Relaxed structures: LiAgF2

Films of LiAgF2 with (10-10) faces were cut to different thicknesses. Each has the bulk's composition, and bare surfaces. Indices refer to the conventional cell of the ordered crystal (R-3m). The in-plane lattice was held at the bulk's, and all atoms relaxed.

The (10-10) surface of LiAgF2 (R-3m), 3.4 Å film, relaxed in PBEsol (VASP):
16
Lattice="2.9522 0 0 0 18.6328 0 0 0 15.5567" pbc="T T F"
F 1.476 4.224 6.359
Ag 1.476 6.227 6.542
F 1.476 8.204 6.635
Li 1.476 15.682 6.745
F 0 14.715 6.985
Li 0 3.299 7.29
F 1.476 1.811 7.376
Ag 0 12.539 7.631
Ag 1.476 18.515 7.926
F 0 10.611 8.18
Li 1.476 9.123 8.266
F 1.476 16.34 8.572
Li 0 15.373 8.811
F 0 4.218 8.922
Ag 0 6.195 9.015
F 0 8.197 9.198

The (10-10) surface of LiAgF2 (R-3m), 4.3 Å film, relaxed in PBEsol (VASP):
20
Lattice="2.9522 0 0 0 18.6328 0 0 0 16.4089" pbc="T T F"
F 1.476 3.452 6.544
Ag 1.476 5.541 6.509
F 1.476 7.507 6.732
Li 1.476 15.158 6.658
F 0 10.172 7.196
F 0 14.417 7.17
Li 0 3.086 7.558
Ag 0 12.152 7.687
F 1.476 16.68 7.655
Ag 1.476 0 8.204
Li 1.476 9.316 8.204
Ag 0 6.481 8.722
F 1.476 1.952 8.754
Li 0 15.547 8.851
F 0 4.216 9.239
F 0 8.46 9.213
F 1.476 11.126 9.677
Li 1.476 3.474 9.751
Ag 1.476 13.092 9.9
F 1.476 15.18 9.865

The (10-10) surface of LiAgF2 (R-3m), 5.1 Å film, relaxed in PBEsol (VASP):
24
Lattice="2.9522 0 0 0 18.6328 0 0 0 17.2611" pbc="T T F"
F 1.476 4.143 6.522
Ag 1.476 6.17 6.538
F 1.476 8.17 6.537
F 0 14.138 6.468
Li 1.476 14.995 7.058
Li 0 3.29 7.416
Ag 0 12.28 7.376
F 1.476 16.593 7.928
F 1.476 2.084 8.06
Li 1.476 9.049 8.056
Ag 1.476 0.027 8.234
F 0 10.414 8.239
Ag 0 6.184 9.027
F 1.476 14.43 9.023
F 0 4.127 9.201
Li 0 15.794 9.205
F 0 8.25 9.333
Li 1.476 2.921 9.846
Ag 1.476 12.564 9.885
Li 0 9.849 10.203
Ag 0 0.041 10.723
F 0 2.068 10.739
F 0 16.674 10.724
F 1.476 10.705 10.793
